Relaxed structures: LiCl

In LiCl, every Cl atom was replaced by F, Br or I. Each began in the structure of LiCl, and the atoms and the lattice relaxed within its symmetry.

LiCl (Fm-3m), relaxed in PBE (SIESTA):
{"group": "Fm-3m", "cell": {"a": 5.171}, "sites": [["Cl", "4b", 0, 0, 0.5], ["Li", "4a", 0, 0, 0]]}

LiBr (Fm-3m), relaxed in PBE (SIESTA):
{"group": "Fm-3m", "cell": {"a": 5.533}, "sites": [["Br", "4b", 0, 0, 0.5], ["Li", "4a", 0, 0, 0]]}

LiBr (Fm-3m), held on the lattice of LiCl, relaxed in r2SCAN (VASP):
{"group": "Fm-3m", "cell": {"a": 5.091}, "sites": [["Br", "4b", 0, 0, 0.5], ["Li", "4a", 0, 0, 0]]}

LiBr (Fm-3m), held on the lattice of LiCl, relaxed in LDA (GPAW):
{"group": "Fm-3m", "cell": {"a": 4.985}, "sites": [["Br", "4b", 0, 0, 0.5], ["Li", "4a", 0, 0, 0]]}

LiBr (Fm-3m), held on the lattice of LiCl, relaxed in PBE (SIESTA):
{"group": "Fm-3m", "cell": {"a": 5.171}, "sites": [["Br", "4b", 0, 0, 0.5], ["Li", "4a", 0, 0, 0]]}
